Magnetic moments of Cr2Te2O7 (Imma)

The starting structure is that of Ag2Te2O7 (Imma), with Ag replaced by Cr.

VASP relaxed the atoms and the lattice in PBE+U, with PBE PAW potentials (O, Cr_pv, Te), a 520 eV cutoff, Gaussian smearing of 0.05 eV, U = 3.7 eV on Cr d and 4×4×4 k-points along the computed cell's own vectors. r2SCAN was run once at that geometry, with no U, from the same starting spins. Its potential for Cr has the 3p shell in the core. The spins are collinear and spin–orbit coupling is left out, so no moment has an orbital part. An atom's moment is the part within a sphere round it, so the atoms' moments needn't add up to the cell's. In a test, such moments on V to Ni lay typically 0.2 to 0.4 μB from measured ordered moments. In a test, a search of spin orders like the one below ended with antiparallel spins for three in four known antiferromagnets, and with parallel ones for seven in eight ferromagnets.

Computing times, on virtual CPUs of a shared server
Method | k-points | Work | Runs | Total CPU time
PBE+U (VASP) | 4×4×4 | 1 cell of 22 atoms, relaxed | 4 | 1.9 h
r2SCAN (VASP) | 4×4×4 | 1 cell of 22 atoms, fixed geometry | 1 | 47 min
A total includes any relaxation, mostly from another method's geometry, and further runs for band edges, spin states, other properties or references, whose cells and meshes can differ.

A machine-learned potential finds that the relaxed structure, once disturbed, distorts and gains about 149 meV per atom or more. The PBE+U formation energy is against the pure elements, each relaxed by the same method but with no U on Cr. It includes the fitted corrections of Wang et al. (2021) that the Materials Project uses: −0.687 eV for each O and −1.999 eV for each Cr. In a test on known compounds, such values lay typically 0.05 eV per atom from measured enthalpies, and over 0.18 in one case of ten. It doesn't show whether the crystal is stable against other compounds.

The crystal is orthorhombic, Imma (No. 74), with a = 7.465 Å, b = 10.268 Å, c = 7.361 Å. These and the sites are of the conventional cell, and the computed one has 22 atoms.

Element | Site | Position | Spin moment in PBE+U (μB) | Spin moment in r2SCAN (μB)
O | 16j | 0.2373, 0.6183, 0.0623 | 0.01 | 0.02
O | 4e | 0, 1/4, 0.6993 | 0.02 | 0.03
O | 8h | 0, 0.1109, 0.2572 | −0.06 | −0.07
Cr | 4b | 0, 0, 1/2 | 3.74 | 3.70
Cr | 4c | 1/4, 1/4, 1/4 | 3.82 | 3.84
Te | 4a | 0, 0, 0 | 0.04 | 0.07
Te | 4d | 1/4, 1/4, 3/4 | 0.02 | 0.03

Property | Method and value
Net spin moment of the 22-atom cell | PBE+U gives 16.00 μB, r2SCAN gives 16.00 μB
Formation energy | PBE+U gives −1.525 eV/atom
Volume | PBE+U gives 12.82 Å³ per atom

In PBE+U the state given has parallel spins, and a gap at the computed k-points. Its spins started with sizes of 4 μB on Cr. The crystal was first relaxed from a start with parallel spins, and two other patterns of signs were then tried at that geometry. The first state is the one given. The nearest other had antiparallel spins that don't cancel, with a net moment of 8.00 μB for this cell, and lay 4 meV per atom of Cr above it. So small a difference leaves the true order open. The relaxation kept the symmetry of the atoms and their starting spins. Any distortions of under 0.02 Å were then averaged out.